Cr3InN (Pm-3m)

Cr3InN was modelled from Mn3GaN (Pm-3m) by replacing Mn by Co, then replacing Co by Cr, then replacing Ga by In.

The geometry is from PBEsol (VASP, 520 eV cutoff) under symmetry constraints. Values from the machine-learned potential MACE-MPA-0, r2SCAN (VASP) and PBE (GPAW) follow a separate relaxation.

Computing times, on virtual CPUs of a shared server
Method | k-points | One run
PBEsol (VASP) | 11×11×11 | not given
PBE (GPAW) | 11×11×11 | 2.2 min on 2 CPUs
r2SCAN (VASP) | 11×11×11 | not given
MACE-MPA-0 | n/a | under 1 s on 1 CPU
One run is the wall time to compute the 5-atom cell from scratch, at fixed geometry with those k-points, plus any analysis of its bands, orbitals and charges, which differs between methods.

The density of states is a broadened average over interpolated bands, and can be 20% or more from the value at the Fermi level itself. The properties listed below are for a state with no moment on Cr.

The crystal is cubic, Pm-3m (No. 221), with a = 3.872 Å. Its sites are N 1b (1/2, 1/2, 1/2); Cr 3c (0, 1/2, 1/2); In 1a (0, 0, 0).

Formation energy (eV/atom): PBEsol gives −0.171, MACE-MPA-0 gives −0.099, r2SCAN gives 0.082
Volume per atom (Å³): PBEsol gives 11.61, MACE-MPA-0 gives 12.14, r2SCAN gives 11.83, PBE gives 12.06
Bulk modulus (GPa): PBEsol gives 243, MACE-MPA-0 gives 122
Density of states at E_F (states/eV per atom): PBEsol gives 1.12, r2SCAN gives 0.98, PBE gives 1.16
Shear modulus (GPa): PBEsol gives 125, MACE-MPA-0 gives 67
Debye temperature from elasticity (K): PBEsol gives 574, MACE-MPA-0 gives 423
Highest phonon at Γ (cm⁻¹): PBEsol gives 591, MACE-MPA-0 gives 290

It has no band gap in PBEsol, and the states at the Fermi level are mainly Cr d.

At 0 K, PBEsol finds no imaginary vibration at the zone centre, though MACE-MPA-0 finds it unstable, with imaginary vibration in a supercell of 40 atoms (down to 119i cm⁻¹).